Relaxed structures: In2Al

One point defect at a time was put into In2Al: In vacancy (13-fold site); Al-on-In antisite (13-fold site); Al interstitial. The perfect cell has 36 atoms. Its lattice was held, and the atoms relaxed.

A neutral In vacancy (13-fold site) in In2Al (Fddd), 36-atom cell, relaxed in r2SCAN:
{"group": "C2", "cell": {"a": 17.076, "b": 9.461, "c": 13.463, "beta": 129.36}, "sites": [["Al", "4c", 0.0461, 0.3424, 0.7495], ["Al", "4c", 0.0521, 0.5805, 0.2621], ["Al", "4c", 0.128, 0.8246, 0.2456], ["Al", "4c", 0.1285, 0.0901, 0.7497], ["Al", "4c", 0.2103, 0.079, 0.2536], ["Al", "4c", 0.2177, 0.8359, 0.7626], ["In", "2a", 0, 0.0017, 0], ["In", "2a", 0, 0.6582, 0], ["In", "2b", 0, 0.2366, 0.5], ["In", "4c", 0.0716, 0.3283, 0.1503], ["In", "4c", 0.0731, 0.5962, 0.6455], ["In", "4c", 0.0829, 0.8338, 0.8325], ["In", "4c", 0.0847, 0.0818, 0.3389], ["In", "4c", 0.1622, 0.1631, 0.9967], ["In", "4c", 0.163, 0.7599, 0.5034], ["In", "4c", 0.1639, 0.5106, 0.9947], ["In", "4c", 0.1659, 0.4083, 0.5045], ["In", "4c", 0.229, 0.0758, 0.6331], ["In", "4c", 0.2348, 0.8374, 0.1338]]}

A neutral In vacancy (13-fold site) in In2Al (Fddd), 36-atom cell, relaxed in PBEsol:
{"group": "C2", "cell": {"a": 16.975, "b": 9.436, "c": 13.371, "beta": 129.4}, "sites": [["Al", "4c", 0.0459, 0.3383, 0.7538], ["Al", "4c", 0.049, 0.582, 0.2596], ["Al", "4c", 0.1233, 0.0852, 0.7447], ["Al", "4c", 0.1249, 0.8287, 0.2449], ["Al", "4c", 0.2109, 0.0811, 0.2553], ["Al", "4c", 0.2128, 0.8342, 0.758], ["In", "2a", 0, 0.0053, 0], ["In", "2a", 0, 0.6596, 0], ["In", "2b", 0, 0.243, 0.5], ["In", "4c", 0.0735, 0.5884, 0.6466], ["In", "4c", 0.0745, 0.332, 0.1503], ["In", "4c", 0.0878, 0.8332, 0.8424], ["In", "4c", 0.0888, 0.0841, 0.3444], ["In", "4c", 0.158, 0.7637, 0.4999], ["In", "4c", 0.1648, 0.5094, 0.998], ["In", "4c", 0.1654, 0.1603, 0.9986], ["In", "4c", 0.1668, 0.408, 0.5018], ["In", "4c", 0.2339, 0.0796, 0.6402], ["In", "4c", 0.2391, 0.8339, 0.1439]]}

A neutral Al-on-In antisite (13-fold site) in In2Al (Fddd), 36-atom cell, relaxed in r2SCAN:
36
Lattice="0 -9.4608 0 8.5378 -4.7304 0 0 4.7304 10.409" pbc="T T T"
In 5.692 -12.517 0
In 2.845 -7.828 0.039
In 5.692 -6.368 0
In 2.818 -1.629 0.06
In 8.532 -4.733 1.512
In 5.627 -9.447 1.572
In 2.837 -4.719 1.613
Al 8.516 -9.446 2.501
Al 5.692 -4.729 2.538
Al 7.098 -11.804 2.635
Al 2.776 -9.466 2.66
Al 4.246 -7.105 2.743
Al 1.381 -2.342 2.767
In 1.375 -7.083 3.654
In 7.105 -7.095 3.663
In 4.27 -2.378 3.653
In 7.338 -4.037 5.106
In 7.016 -10.153 5.162
In 4.368 -5.422 5.247
In 1.423 -4.036 5.204
Al 1.423 -0.881 5.204
In 4.046 -8.768 5.303
In 4.279 -2.364 6.746
In 1.471 -7.083 6.755
In 7.114 -7.109 6.756
Al 1.465 -2.342 7.642
Al 7.137 -2.375 7.666
Al 0.07 -0.006 7.749
Al 4.286 -7.074 7.774
Al 2.868 -4.715 7.908
Al 5.692 0.002 7.871
In 0.009 -4.719 8.796
In 5.757 -4.716 8.837
In 2.851 -0.002 8.897
In 0.028 -1.629 10.349
In 0.001 1.632 10.37

A neutral Al-on-In antisite (13-fold site) in In2Al (Fddd), 36-atom cell, relaxed in PBEsol:
36
Lattice="0 -9.436 0 8.4875 -4.718 0 0 4.718 10.3312" pbc="T T T"
In 5.658 -12.494 0
In 2.817 -7.794 0.044
In 5.658 -6.37 0
In 2.817 -1.627 0.067
In 8.481 -4.721 1.509
In 5.592 -9.421 1.559
In 2.82 -4.707 1.594
Al 8.466 -9.424 2.47
Al 5.653 -4.718 2.516
Al 7.051 -11.774 2.608
Al 2.763 -9.438 2.64
Al 4.218 -7.083 2.726
Al 1.375 -2.338 2.738
In 1.364 -7.066 3.627
In 7.06 -7.081 3.624
In 4.242 -2.371 3.631
In 6.983 -10.12 5.117
In 7.27 -4.032 5.065
In 4.333 -5.402 5.214
In 1.415 -4.034 5.166
Al 1.415 -0.854 5.166
In 4.047 -8.75 5.266
In 1.465 -7.066 6.704
In 7.075 -7.089 6.7
In 4.257 -2.363 6.707
Al 7.099 -2.364 7.605
Al 1.454 -2.338 7.593
Al 4.266 -7.056 7.723
Al 0.067 -0.002 7.691
Al 5.663 0 7.815
Al 2.851 -4.706 7.861
In 0.009 -4.707 8.738
In 5.724 -4.703 8.772
In 2.835 -0.003 8.822
In 0.012 -1.627 10.264
In 0.012 1.642 10.287

A neutral Al interstitial in In2Al (Fddd), 36-atom cell, relaxed in r2SCAN:
37
Lattice="0 -9.4608 0 8.5378 -4.7304 0 0 4.7304 10.409" pbc="T T T"
In 2.888 -7.861 0.04
In 2.791 -1.624 0.04
In 5.707 -12.538 0.052
In 8.516 -11.138 0.054
In 8.489 -7.859 0.057
In 5.731 -6.36 0.058
In 2.845 -4.742 0.552
In 5.74 -9.426 1.687
In 8.475 -4.792 1.687
Al 2.839 -9.474 2.524
Al 0.099 -4.807 2.575
Al 5.576 -4.679 2.573
Al 7.107 -11.839 2.69
Al 4.212 -7.058 2.671
Al 1.466 -2.43 2.67
Al 2.838 -4.744 3.308
In 7.107 -7.108 3.6
In 1.347 -7.261 3.738
In 4.33 -2.226 3.74
In 7.047 -10.201 5.23
In 4.289 -8.704 5.158
In 7.169 -4.016 5.23
In 1.39 -0.782 5.157
In 4.482 -5.542 5.474
In 1.196 -3.944 5.475
In 7.108 -7.108 6.795
In 1.355 -6.985 6.8
In 4.325 -2.502 6.802
Al 7.109 -2.378 7.772
Al 4.351 -7.049 7.924
Al 8.45 -4.76 7.922
Al 1.327 -2.437 7.924
Al 5.767 0.004 7.922
Al 2.84 -4.743 7.967
In 2.84 -0.013 7.967
In 8.533 -9.553 9.012
In 5.684 -4.664 9.012
